Relaxed structures: GaSiP

In GaSiP, every Ga atom was replaced by In or Tl. Each began in the structure of GaSiP, and the atoms and the lattice relaxed within its symmetry.

GaSiP (R3m), relaxed in r2SCAN (our DFT code):
{"group": "R3m", "cell": {"a": 3.842, "c": 28.461}, "sites": [["Ga", "3a", 0, 0, 0.4444], ["Ga", "3a", 0, 0, 0.9994], ["P", "3a", 0, 0, 0.1398], ["P", "3a", 0, 0, 0.362], ["Si", "3a", 0, 0, 0.2198], ["Si", "3a", 0, 0, 0.9139]]}

GaSiP (R3m), relaxed in PBEsol (our DFT code):
{"group": "R3m", "cell": {"a": 3.833, "c": 28.385}, "sites": [["Ga", "3a", 0, 0, 0.4444], ["Ga", "3a", 0, 0, 0.9994], ["P", "3a", 0, 0, 0.1398], ["P", "3a", 0, 0, 0.3619], ["Si", "3a", 0, 0, 0.2198], ["Si", "3a", 0, 0, 0.9139]]}

GaSiP (R3m), relaxed in BLYP (VASP):
{"group": "R3m", "cell": {"a": 3.937, "c": 29.124}, "sites": [["Ga", "3a", 0, 0, 0.0009], ["Ga", "3a", 0, 0, 0.5554], ["P", "3a", 0, 0, 0.638], ["P", "3a", 0, 0, 0.8596], ["Si", "3a", 0, 0, 0.0866], ["Si", "3a", 0, 0, 0.7801]]}

GaSiP (R3m), relaxed in OFR2 (VASP):
{"group": "R3m", "cell": {"a": 3.829, "c": 28.353}, "sites": [["Ga", "3a", 0, 0, 0.4444], ["Ga", "3a", 0, 0, 0.9994], ["P", "3a", 0, 0, 0.1397], ["P", "3a", 0, 0, 0.362], ["Si", "3a", 0, 0, 0.2199], ["Si", "3a", 0, 0, 0.9139]]}

GaSiP (R3m), relaxed in SCAN (VASP):
{"group": "R3m", "cell": {"a": 3.838, "c": 28.419}, "sites": [["Ga", "3a", 0, 0, 0.4444], ["Ga", "3a", 0, 0, 0.9991], ["P", "3a", 0, 0, 0.1401], ["P", "3a", 0, 0, 0.362], ["Si", "3a", 0, 0, 0.2199], ["Si", "3a", 0, 0, 0.9137]]}

GaSiP (R3m), relaxed in HSE06 (our DFT code):
{"group": "R3m", "cell": {"a": 3.848, "c": 28.5}, "sites": [["Ga", "3a", 0, 0, 0.0006], ["Ga", "3a", 0, 0, 0.5555], ["P", "3a", 0, 0, 0.638], ["P", "3a", 0, 0, 0.86], ["Si", "3a", 0, 0, 0.0863], ["Si", "3a", 0, 0, 0.7803]]}

GaSiP (R3m), relaxed in HSEsol (our DFT code):
{"group": "R3m", "cell": {"a": 3.821, "c": 28.308}, "sites": [["Ga", "3a", 0, 0, 0.4444], ["Ga", "3a", 0, 0, 0.9995], ["P", "3a", 0, 0, 0.1398], ["P", "3a", 0, 0, 0.362], ["Si", "3a", 0, 0, 0.2197], ["Si", "3a", 0, 0, 0.9139]]}

GaSiP (R3m), relaxed in optB88-vdW (CP2K):
{"group": "R3m", "cell": {"a": 3.882, "c": 28.755}, "sites": [["Ga", "3a", 0, 0, 0.4446], ["Ga", "3a", 0, 0, 0.999], ["P", "3a", 0, 0, 0.1403], ["P", "3a", 0, 0, 0.362], ["Si", "3a", 0, 0, 0.22], ["Si", "3a", 0, 0, 0.9134]]}

InSiP (R3m), relaxed in PBEsol (our DFT code):
{"group": "R3m", "cell": {"a": 4.024, "c": 30.078}, "sites": [["In", "3a", 0, 0, 0.4459], ["In", "3a", 0, 0, 0.9967], ["P", "3a", 0, 0, 0.1444], ["P", "3a", 0, 0, 0.3625], ["Si", "3a", 0, 0, 0.2198], ["Si", "3a", 0, 0, 0.9101]]}

InSiP (R3m), relaxed in BLYP (VASP):
{"group": "R3m", "cell": {"a": 4.147, "c": 30.926}, "sites": [["In", "3a", 0, 0, 0.0032], ["In", "3a", 0, 0, 0.554], ["P", "3a", 0, 0, 0.6375], ["P", "3a", 0, 0, 0.8554], ["Si", "3a", 0, 0, 0.09], ["Si", "3a", 0, 0, 0.7806]]}

InSiP (R3m), relaxed in SCAN (VASP):
{"group": "R3m", "cell": {"a": 4.024, "c": 30.117}, "sites": [["In", "3a", 0, 0, 0.4459], ["In", "3a", 0, 0, 0.9966], ["P", "3a", 0, 0, 0.1445], ["P", "3a", 0, 0, 0.3627], ["Si", "3a", 0, 0, 0.2196], ["Si", "3a", 0, 0, 0.9099]]}

InSiP (R3m), relaxed in HSE06 (our DFT code):
{"group": "R3m", "cell": {"a": 4.038, "c": 30.183}, "sites": [["In", "3a", 0, 0, 0.4459], ["In", "3a", 0, 0, 0.9968], ["P", "3a", 0, 0, 0.1444], ["P", "3a", 0, 0, 0.3626], ["Si", "3a", 0, 0, 0.2196], ["Si", "3a", 0, 0, 0.91]]}

TlSiP (R3m), relaxed in PBEsol (our DFT code):
{"group": "R3m", "cell": {"a": 4.074, "c": 30.497}, "sites": [["P", "3a", 0, 0, 0.1462], ["P", "3a", 0, 0, 0.3626], ["Si", "3a", 0, 0, 0.2201], ["Si", "3a", 0, 0, 0.9093], ["Tl", "3a", 0, 0, 0.446], ["Tl", "3a", 0, 0, 0.9952]]}

TlSiP (R3m), relaxed in BLYP (VASP):
{"group": "R3m", "cell": {"a": 4.23, "c": 31.617}, "sites": [["P", "3a", 0, 0, 0.147], ["P", "3a", 0, 0, 0.3626], ["Si", "3a", 0, 0, 0.2195], ["Si", "3a", 0, 0, 0.9088], ["Tl", "3a", 0, 0, 0.4463], ["Tl", "3a", 0, 0, 0.9951]]}

TlSiP (R3m), relaxed in OFR2 (VASP):
{"group": "R3m", "cell": {"a": 4.073, "c": 30.59}, "sites": [["P", "3a", 0, 0, 0.1464], ["P", "3a", 0, 0, 0.3627], ["Si", "3a", 0, 0, 0.2201], ["Si", "3a", 0, 0, 0.9094], ["Tl", "3a", 0, 0, 0.4459], ["Tl", "3a", 0, 0, 0.9949]]}

TlSiP (R3m), relaxed in SCAN (VASP):
{"group": "R3m", "cell": {"a": 4.068, "c": 30.467}, "sites": [["P", "3a", 0, 0, 0.1463], ["P", "3a", 0, 0, 0.3626], ["Si", "3a", 0, 0, 0.2201], ["Si", "3a", 0, 0, 0.9094], ["Tl", "3a", 0, 0, 0.4459], ["Tl", "3a", 0, 0, 0.995]]}

TlSiP (R3m), relaxed in HSE06 (our DFT code):
{"group": "R3m", "cell": {"a": 4.083, "c": 30.545}, "sites": [["P", "3a", 0, 0, 0.146], ["P", "3a", 0, 0, 0.3627], ["Si", "3a", 0, 0, 0.2199], ["Si", "3a", 0, 0, 0.9094], ["Tl", "3a", 0, 0, 0.446], ["Tl", "3a", 0, 0, 0.9954]]}

TlSiP (R3m), relaxed in HSEsol (our DFT code):
{"group": "R3m", "cell": {"a": 4.05, "c": 30.282}, "sites": [["P", "3a", 0, 0, 0.1458], ["P", "3a", 0, 0, 0.3626], ["Si", "3a", 0, 0, 0.22], ["Si", "3a", 0, 0, 0.9095], ["Tl", "3a", 0, 0, 0.446], ["Tl", "3a", 0, 0, 0.9955]]}

TlSiP (R3m), relaxed in optB88-vdW (CP2K):
{"group": "R3m", "cell": {"a": 4.14, "c": 31.173}, "sites": [["P", "3a", 0, 0, 0.6373], ["P", "3a", 0, 0, 0.8529], ["Si", "3a", 0, 0, 0.0911], ["Si", "3a", 0, 0, 0.7801], ["Tl", "3a", 0, 0, 0.0053], ["Tl", "3a", 0, 0, 0.5539]]}
